Relaxed structures: Cu2PbO2

Biaxial strain was applied to Cu2PbO2 in the (001) plane. Positive strain is tensile. The atoms and the rest of the lattice relaxed, so that the only stress is the imposed one.

Cu2PbO2 (C2/c), relaxed in PBE (GPAW):
{"group": "C2/c", "cell": {"a": 8.267, "b": 8.443, "c": 6.109, "beta": 132.55}, "sites": [["Cu", "4b", 0, 0.5, 0], ["Cu", "4d", 0.25, 0.25, 0.5], ["O", "8f", 0.1731, 0.3197, 0.7107], ["Pb", "4e", 0, 0.1248, 0.75]]}

Cu2PbO2 (C2/c), -0.75% biaxial strain in the (001) plane, relaxed in PBE (GPAW):
{"group": "C2/c", "cell": {"a": 8.206, "b": 8.381, "c": 6.092, "beta": 131.94}, "sites": [["Cu", "4a", 0, 0, 0], ["Cu", "4d", 0.25, 0.25, 0.5], ["O", "8f", 0.212, 0.4302, 0.2866], ["Pb", "4e", 0, 0.3732, 0.75]]}

Cu2PbO2 (C2/c), -1.5% biaxial strain in the (001) plane, relaxed in PBE (GPAW):
{"group": "C2/c", "cell": {"a": 8.144, "b": 8.318, "c": 6.074, "beta": 131.29}, "sites": [["Cu", "4a", 0, 0, 0], ["Cu", "4d", 0.25, 0.25, 0.5], ["O", "8f", 0.2116, 0.4301, 0.2839], ["Pb", "4e", 0, 0.3716, 0.75]]}

Cu2PbO2 (C2/c), -2.25% biaxial strain in the (001) plane, relaxed in PBE (GPAW):
{"group": "C2/c", "cell": {"a": 8.083, "b": 8.254, "c": 6.058, "beta": 130.64}, "sites": [["Cu", "4a", 0, 0, 0], ["Cu", "4d", 0.25, 0.25, 0.5], ["O", "8f", 0.2113, 0.4298, 0.2812], ["Pb", "4e", 0, 0.3701, 0.75]]}

Cu2PbO2 (C2/c), -2.25% biaxial strain in the (001) plane, other dimensions held, relaxed in PBE (GPAW):
{"group": "C2/c", "cell": {"a": 8.082, "b": 8.254, "c": 6.046, "beta": 131.9}, "sites": [["Cu", "4a", 0, 0, 0], ["Cu", "4d", 0.25, 0.25, 0.5], ["O", "8f", 0.1775, 0.1808, 0.7196], ["Pb", "4e", 0, 0.3825, 0.75]]}
